Tetragonal V2CrFe from first principles

The starting structure is that of VMn (Pm-3m), with Mn replaced by equal parts of Cr and Fe in one ordered arrangement.

Structure relaxed by PBEsol in the program GPAW. Relaxed separately: the machine-learned potential SevenNet-l3i5.

Computing times, on virtual CPUs of a shared server
Method | k-points | One run
PBEsol (GPAW) | 13×13×7 | 80 s on 2 CPUs
SevenNet-l3i5 | n/a | under 1 s on 1 CPU
One run is the wall time to compute the 4-atom cell from scratch, at fixed geometry with those k-points, plus any analysis of its bands, orbitals and charges, which differs between methods.

The density of states is a broadened average over interpolated bands, and can be 20% or more from the value at the Fermi level itself. The properties listed below are for a state with no moment on Cr or Fe. The Fermi velocity is from interpolated bands, which at times puts it 10 to 20% too low.

data_V2CrFe
_symmetry_space_group_name_H-M 'P4/mmm'
_symmetry_Int_Tables_number 123
_cell_length_a 2.857
_cell_length_b 2.857
_cell_length_c 5.722
_cell_angle_alpha 90
_cell_angle_beta 90
_cell_angle_gamma 90
loop_
_atom_site_label
_atom_site_fract_x
_atom_site_fract_y
_atom_site_fract_z
V1 0.5 0.5 0.2529
Cr1 0 0 0.5
Fe1 0 0 0

At 0 K, PBEsol finds no imaginary vibration at the zone centre, though SevenNet-l3i5 finds it unstable, with imaginary vibration at the zone centre (down to 44i cm⁻¹).

Property | PBEsol | SevenNet-l3i5
Formation energy (eV/atom) | n/a | −0.155
Volume per atom (Å³) | 11.67 | 12.44
Bulk modulus (GPa) | n/a | 135
Density of states at E_F (states/eV per atom) | 0.65 | n/a
Shear modulus (GPa) | n/a | 57
Debye temperature from elasticity (K) | n/a | 409
Highest phonon at Γ (cm⁻¹) | 362 | 256
Mean Fermi velocity (10⁵ m/s) | 2.4 | n/a

It has no band gap in PBEsol, and the states at the Fermi level are mainly Fe d, V d and Cr d.